Relaxed structures: Ru2RhPt

In Ru2RhPt, every Pt atom was replaced by Al, Co or Ni. Each began in the structure of Ru2RhPt, and the atoms and the lattice relaxed within its symmetry.

Ru2RhPt (P2/m), relaxed in PBEsol (our DFT code):
{"group": "P2/m", "cell": {"a": 4.652, "b": 2.688, "c": 4.672, "beta": 109.41}, "sites": [["Pt", "1g", 0.5, 0, 0.5], ["Rh", "1f", 0, 0.5, 0.5], ["Ru", "1a", 0, 0, 0], ["Ru", "1e", 0.5, 0.5, 0]]}

Ru2RhPt (P2/m), relaxed in optB86b-vdW (VASP):
{"group": "P2/m", "cell": {"a": 4.678, "b": 2.703, "c": 4.699, "beta": 109.41}, "sites": [["Pt", "1g", 0.5, 0, 0.5], ["Rh", "1f", 0, 0.5, 0.5], ["Ru", "1a", 0, 0, 0], ["Ru", "1e", 0.5, 0.5, 0]]}

Ru2RhPt (P2/m), relaxed in r2SCAN+rVV10 (our DFT code):
{"group": "P2/m", "cell": {"a": 4.661, "b": 2.691, "c": 4.684, "beta": 109.42}, "sites": [["Pt", "1g", 0.5, 0, 0.5], ["Rh", "1f", 0, 0.5, 0.5], ["Ru", "1a", 0, 0, 0], ["Ru", "1e", 0.5, 0.5, 0]]}

Ru2RhPt (P2/m), relaxed in LDA (SIESTA):
{"group": "P2/m", "cell": {"a": 4.631, "b": 2.673, "c": 4.65, "beta": 109.43}, "sites": [["Pt", "1g", 0.5, 0, 0.5], ["Rh", "1f", 0, 0.5, 0.5], ["Ru", "1a", 0, 0, 0], ["Ru", "1e", 0.5, 0.5, 0]]}

Ru2RhAl (P2/m), unstable to distortion according to a learned potential, relaxed in PBEsol (our DFT code):
{"group": "P2/m", "cell": {"a": 4.518, "b": 2.715, "c": 4.601, "beta": 107.02}, "sites": [["Al", "1g", 0.5, 0, 0.5], ["Rh", "1f", 0, 0.5, 0.5], ["Ru", "1a", 0, 0, 0], ["Ru", "1e", 0.5, 0.5, 0]]}

Ru2RhAl (P2/m), unstable to distortion according to a learned potential, relaxed in optB86b-vdW (VASP):
{"group": "P2/m", "cell": {"a": 4.535, "b": 2.73, "c": 4.624, "beta": 106.93}, "sites": [["Al", "1g", 0.5, 0, 0.5], ["Rh", "1f", 0, 0.5, 0.5], ["Ru", "1a", 0, 0, 0], ["Ru", "1e", 0.5, 0.5, 0]]}

Ru2RhAl (P2/m), unstable to distortion according to a learned potential, relaxed in LDA (SIESTA):
{"group": "P2/m", "cell": {"a": 4.497, "b": 2.703, "c": 4.579, "beta": 107.04}, "sites": [["Al", "1g", 0.5, 0, 0.5], ["Rh", "1f", 0, 0.5, 0.5], ["Ru", "1a", 0, 0, 0], ["Ru", "1e", 0.5, 0.5, 0]]}

Ru2RhCo (P2/m), relaxed in r2SCAN (our DFT code):
{"group": "P2/m", "cell": {"a": 4.527, "b": 2.635, "c": 4.55, "beta": 109.26}, "sites": [["Co", "1g", 0.5, 0, 0.5], ["Rh", "1f", 0, 0.5, 0.5], ["Ru", "1a", 0, 0, 0], ["Ru", "1e", 0.5, 0.5, 0]]}

Ru2RhCo (P2/m), relaxed in PBEsol (our DFT code):
{"group": "P2/m", "cell": {"a": 4.51, "b": 2.623, "c": 4.53, "beta": 109.27}, "sites": [["Co", "1g", 0.5, 0, 0.5], ["Rh", "1f", 0, 0.5, 0.5], ["Ru", "1a", 0, 0, 0], ["Ru", "1e", 0.5, 0.5, 0]]}

Ru2RhCo (P2/m), relaxed in optB86b-vdW (VASP):
{"group": "P2/m", "cell": {"a": 4.53, "b": 2.636, "c": 4.553, "beta": 109.24}, "sites": [["Co", "1g", 0.5, 0, 0.5], ["Rh", "1f", 0, 0.5, 0.5], ["Ru", "1a", 0, 0, 0], ["Ru", "1e", 0.5, 0.5, 0]]}

Ru2RhNi (P2/m), relaxed in r2SCAN (our DFT code):
{"group": "P2/m", "cell": {"a": 4.534, "b": 2.65, "c": 4.561, "beta": 109.22}, "sites": [["Ni", "1g", 0.5, 0, 0.5], ["Rh", "1f", 0, 0.5, 0.5], ["Ru", "1a", 0, 0, 0], ["Ru", "1e", 0.5, 0.5, 0]]}

Ru2RhNi (P2/m), relaxed in PBEsol (our DFT code):
{"group": "P2/m", "cell": {"a": 4.517, "b": 2.638, "c": 4.541, "beta": 109.23}, "sites": [["Ni", "1g", 0.5, 0, 0.5], ["Rh", "1f", 0, 0.5, 0.5], ["Ru", "1a", 0, 0, 0], ["Ru", "1e", 0.5, 0.5, 0]]}

Ru2RhNi (P2/m), relaxed in optB86b-vdW (VASP):
{"group": "P2/m", "cell": {"a": 4.539, "b": 2.651, "c": 4.566, "beta": 109.22}, "sites": [["Ni", "1g", 0.5, 0, 0.5], ["Rh", "1f", 0, 0.5, 0.5], ["Ru", "1a", 0, 0, 0], ["Ru", "1e", 0.5, 0.5, 0]]}

Ru2RhNi (P2/m), relaxed in r2SCAN+rVV10 (our DFT code):
{"group": "P2/m", "cell": {"a": 4.52, "b": 2.642, "c": 4.547, "beta": 109.2}, "sites": [["Ni", "1g", 0.5, 0, 0.5], ["Rh", "1f", 0, 0.5, 0.5], ["Ru", "1a", 0, 0, 0], ["Ru", "1e", 0.5, 0.5, 0]]}

Ru2RhNi (P2/m), relaxed in LDA (SIESTA):
{"group": "P2/m", "cell": {"a": 4.491, "b": 2.625, "c": 4.513, "beta": 109.2}, "sites": [["Ni", "1g", 0.5, 0, 0.5], ["Rh", "1f", 0, 0.5, 0.5], ["Ru", "1a", 0, 0, 0], ["Ru", "1e", 0.5, 0.5, 0]]}

Ru2RhCo (P2/m), held on the lattice of Ru2RhPt, spin-polarized, relaxed in r2SCAN (our DFT code):
{"group": "P2/m", "cell": {"a": 4.676, "b": 2.7, "c": 4.697, "beta": 109.42}, "sites": [["Co", "1g", 0.5, 0, 0.5], ["Rh", "1f", 0, 0.5, 0.5], ["Ru", "1a", 0, 0, 0], ["Ru", "1e", 0.5, 0.5, 0]]}

Ru2RhCo (P2/m), held on the lattice of Ru2RhPt, spin-polarized, relaxed in PBEsol (our DFT code):
{"group": "P2/m", "cell": {"a": 4.652, "b": 2.688, "c": 4.672, "beta": 109.41}, "sites": [["Co", "1g", 0.5, 0, 0.5], ["Rh", "1f", 0, 0.5, 0.5], ["Ru", "1a", 0, 0, 0], ["Ru", "1e", 0.5, 0.5, 0]]}

Ru2RhCo (P2/m), held on the lattice of Ru2RhPt, spin-polarized, relaxed in optB86b-vdW (VASP):
{"group": "P2/m", "cell": {"a": 4.678, "b": 2.703, "c": 4.699, "beta": 109.41}, "sites": [["Co", "1g", 0.5, 0, 0.5], ["Rh", "1f", 0, 0.5, 0.5], ["Ru", "1a", 0, 0, 0], ["Ru", "1e", 0.5, 0.5, 0]]}

Ru2RhCo (P2/m), held on the lattice of Ru2RhPt, spin-polarized, relaxed in LDA (SIESTA) (doubtful):
{"group": "P2/m", "cell": {"a": 4.63, "b": 2.673, "c": 4.65, "beta": 109.43}, "sites": [["Co", "1g", 0.5, 0, 0.5], ["Rh", "1f", 0, 0.5, 0.5], ["Ru", "1a", 0, 0, 0], ["Ru", "1e", 0.5, 0.5, 0]]}
